Crystal record: HfZrSi2 (Pmn21)

The starting structure is that of HfSi (Pnma), with half of the Hf replaced by Zr in one ordered arrangement.

How was it computed?
PBEsol: plane-wave DFT, gave the structure
PET-OMAD-S: machine-learned potential, relaxed for itself

Computing times, on virtual CPUs of a shared Intel Xeon (Granite Rapids) server
Method | k-points | One run
PBEsol | 10×5×7 | 3 min on 1 CPU
r2SCAN | 10×5×7 | 4 min on 1 CPU
PET-OMAD-S | n/a | under 1 s on 1 CPU
One run is the wall time to compute the 8-atom cell from scratch, at fixed geometry with those k-points, plus any analysis of its bands, orbitals and charges, which differs between methods.

The density of states is a broadened average over interpolated bands, and can be 20% or more from the value at the Fermi level itself.

What does the calculation predict?
Formation energy (eV/atom): PBEsol gives −0.965, PET-OMAD-S gives −0.965
Volume per atom (Å³): PBEsol gives 16.98, PET-OMAD-S gives 17.00
Bulk modulus (GPa): PET-OMAD-S gives 140
Density of states at E_F (states/eV per atom): PBEsol gives 0.24

It has no band gap in PBEsol, and the states at the Fermi level are mainly Zr d and Hf d.

What is known of its stability?
At 0 K, PET-OMAD-S finds no imaginary vibration in a supercell of 64 atoms.

Where are the atoms?
data_HfZrSi2
_symmetry_space_group_name_H-M 'Pmn21'
_symmetry_Int_Tables_number 31
_cell_length_a 3.765
_cell_length_b 6.887
_cell_length_c 5.238
_cell_angle_alpha 90
_cell_angle_beta 90
_cell_angle_gamma 90
loop_
_atom_site_label
_atom_site_fract_x
_atom_site_fract_y
_atom_site_fract_z
Si1 0 0.2092 0.8606
Si2 0 0.7052 0.6394
Zr1 0 0.0745 0.374
Hf1 0 0.5738 0.126